AgPdSn (Imm2)

AgPdSn was modelled from AgInSn (Cm; itself made from In by substitution) by replacing In by Pd.

How was it computed?
Structure relaxed by PBEsol in our DFT code. Relaxed separately: the machine-learned potential PET-OMat-S.

Computing times, on virtual CPUs of a shared AMD EPYC server
Method | k-points | One run
PBEsol (our DFT code) | 10×10×13 | 82 s on 1 CPU
OFR2 (VASP) | 10×10×13 | not given
HSE06 (our DFT code) | 8×8×11 | 80 s on 4 CPUs
PET-OMat-S | n/a | under 1 s on 1 CPU
One run is the wall time to compute the 3-atom cell from scratch, at fixed geometry with those k-points, plus any analysis of its bands, orbitals and charges, which differs between methods.

The cell's proportions changed by 39% as it relaxed. The relaxed crystal lies within 0.1 Å of the higher symmetry I4mm. In a test of crystals so near a higher symmetry, about one in twenty had stopped over 1 meV per atom short of its minimum. The plasma energy is the unscreened one, from the bands' slopes on the Fermi surface, which was sampled on a fine grid of its own, and not on the k-mesh. It is not the plasmon's energy, which is shifted by transitions between bands. Among metals that have been measured, Drude fits to optical data mostly come within 10% of such values for simple and noble metals. They are up to about 40% lower for transition metals and their compounds, and lower still for strongly correlated ones. The mean over directions is a root mean square. The product ρλ of resistivity and mean free path follows from the Fermi surface alone, which was sampled on a fine grid of its own, and not on the k-mesh. It assumes one mean free path λ for all electrons, and gives neither ρ nor λ by itself. The smaller it is, the less resistivity a thin film's or wire's surfaces add. As a guide to real films it is rough: among metals that have been measured, fits to resistivity against thickness match it for some, and are larger for most, at times tenfold. The mean over directions is a harmonic one.

What does the calculation predict?
Property | PBEsol | PET-OMat-S
Formation energy (eV/atom) | −0.281 | −0.255
Volume per atom (Å³) | 17.63 | 18.66
Drude plasma energy (mean over directions), in eV | 6.93 | n/a
Resistivity times mean free path, ρλ (mean over directions), in 10⁻¹⁶ Ω m² | 10.8 | n/a

It has no band gap in PBEsol, and the states at the Fermi level are mainly Sn p and Pd d. It has none in HSE06 either. r2SCAN in our DFT code has no result, as it relaxes the parent to another structure.

What is known of its stability?
At 0 K, PBEsol finds no imaginary vibration at the zone centre, though PET-OMat-S finds it unstable, with imaginary vibration in a supercell of 48 atoms (down to 31i cm⁻¹).

Where are the atoms?
The crystal is orthorhombic (Imm2). Its primitive cell in fractional coordinates:
a, b, c = 4.98, 4.98, 3.482 Å; α, β, γ = 110.46°, 110.46°, 41.31°
Ag 0.6707 0.6707 0.6707
Pd 0.3346 0.3346 0.3346
Sn 0.9946 0.9946 0.9946